Hexagonal Hf3C2Sb from first principles

The starting structure is a calculated one from the Open Quantum Materials Database.

Structure relaxed by r2SCAN in the program VASP. Also run on that structure: the hybrid HSE06 (VASP). Relaxed separately: the machine-learned potential PET-OMAD-S and AM05 (VASP).

Computing times, on virtual CPUs of a shared Intel Xeon server
Method | k-points | One run
r2SCAN (VASP) | 11×11×2 | not given
r2SCAN (GPAW) | 11×11×2 | 3.5 min on 8 CPUs
AM05 (VASP) | 11×11×2 | not given
MS0 (VASP) | 11×11×2 | not given
revTPSS (VASP) | 11×11×2 | not given
HSE06 (VASP) | 10×10×2 | not given
PET-OMAD-S | n/a | under 1 s on 1 CPU
One run is the wall time to compute the 12-atom cell from scratch, at fixed geometry with those k-points, plus any analysis of its bands, orbitals and charges, which differs between methods. HSE06 (VASP) takes its exact exchange from every second k-point along each axis.

The formation energy's elemental references include diamond-cubic C. HSE06 tends to make a metal's bands too wide and its moments too large, so a GGA is often nearer to measurement. The density of states is a broadened average over interpolated bands, and can be 20% or more from the value at the Fermi level itself. The k-mesh alone can make changes of about 3% in the density of states, so its trend here is hardly resolved.

The crystal is hexagonal (P63/mmc). Its primitive cell in extended XYZ format, in Å:
12
Lattice="3.361 0 0 -1.6805 2.9107 0 0 0 19.1384" pbc="T T T"
C 0 1.94 10.936
C 1.68 0.97 8.202
C 1.68 0.97 1.367
C 0 1.94 17.771
Sb 0 0 4.785
Sb 0 0 14.354
Hf 0 0 0
Hf 0 0 9.569
Hf 0 1.94 2.501
Hf 1.68 0.97 16.637
Hf 1.68 0.97 12.07
Hf 0 1.94 7.068

At 0 K, PET-OMAD-S finds no imaginary vibration in a supercell of 48 atoms.

Property | Method and value
Formation energy (eV/atom) | r2SCAN gives −0.991, PET-OMAD-S gives −0.932, AM05 gives −0.905
Volume per atom (Å³) | r2SCAN gives 15.60, PET-OMAD-S gives 15.36, AM05 gives 15.23
Bulk modulus (GPa) | PET-OMAD-S gives 164
Density of states within 0.4 eV of E_F (states/eV per atom) | r2SCAN gives 0.32, HSE06 gives 0.27, AM05 gives 0.32

It has no band gap in r2SCAN, and the states at the Fermi level are mainly Hf d and Sb p. It has none in HSE06 either.